Crystal record: Ag2InAlSSe3 (P1)

Ag2InAlSSe3 was modelled from Cu2InAlSSe3 (P1) by replacing Cu by Ag.

HSE06: hybrid DFT (VASP), gave the structure
r2SCAN: meta-GGA DFT (VASP), relaxed for itself
PET-OMAD-S: machine-learned potential, relaxed for itself

Computing times, on virtual CPUs of a shared Intel Xeon server
Method | k-points | One run
HSE06 (VASP) | 2×2×2 | not given
r2SCAN (VASP) | 5×5×4 | not given
SCAN (GPAW) | 5×5×4 | 7.1 min on 8 CPUs
PBE0 (VASP) | 3×3×3 | not given
PET-OMAD-S | n/a | under 1 s on 1 CPU
One run is the wall time to compute the 8-atom cell from scratch, at fixed geometry with those k-points, plus any analysis of its bands, orbitals and charges, which differs between methods. Semilocal runs correct the energies, forces and stresses of HSE06 (VASP) for a coarse k-mesh, and a single run's time leaves them out.

The formation energy's elemental references include the S8 molecule. Optical values are for the mean permittivity over polarisations, from direct transitions, broadened by 0.1 eV or more, and lack excitons, local fields and phonons. They have a k-mesh of their own (8×8×6), which can leave them a few per cent off. For HSE06 they come from its own bands, often on a coarser mesh. The onset of absorption is not the band gap. In tests on known crystals, it was typically 23% too low in PBEsol and 8% too low in r2SCAN, but 9% too high with the hybrid HSE06. In tests on transparent crystals, the index at 589 nm was typically 11% too high in PBEsol and 6% too high in r2SCAN, and 3 or 4% off with the hybrid HSE06. The HSE06 k-mesh is coarse, which can put its gap about 0.1 eV off.

The crystal is triclinic (P1). Its primitive cell in extended XYZ format, in Å:
8
Lattice="6.0506 0.0022 -0.0027 -0.0147 5.9877 0.0185 -3 -2.9531 5.6281" pbc="T T T"
Al -0.096 -0.076 5.605
S 1.65 1.509 1.273
Ag 3.032 -2.94 5.62
Ag -0.013 2.848 2.672
Se -1.505 1.318 4.261
Se 1.329 -1.426 4.226
Se 4.303 4.328 1.276
In 2.941 -0.042 2.747

Property | HSE06 | r2SCAN | PET-OMAD-S
Band gap (eV) | 1.81 | 1.19 | n/a
Formation energy (eV/atom) | −0.680 | −0.664 | −0.497
Volume per atom (Å³) | 25.52 | 25.30 | 24.70
Onset of strong absorption (10 per μm), in eV | 3.19 | 2.52 | n/a
Reflectance at 589 nm (%) | 21.1 | 23.8 | n/a

In HSE06 the gap is direct; the valence edge is mainly Se p and Ag d; the conduction edge is mainly Se s, Ag s and In s. PBEsol in the program GPAW disagrees on the band gap, giving 0.59 eV. PBE0 typically makes a semiconductor's gap 0.5 eV too wide. The hybrid PBE0 in the program VASP disagrees on the band gap, giving 2.40 eV.

At 0 K, PET-OMAD-S finds no imaginary vibration in a supercell of 64 atoms.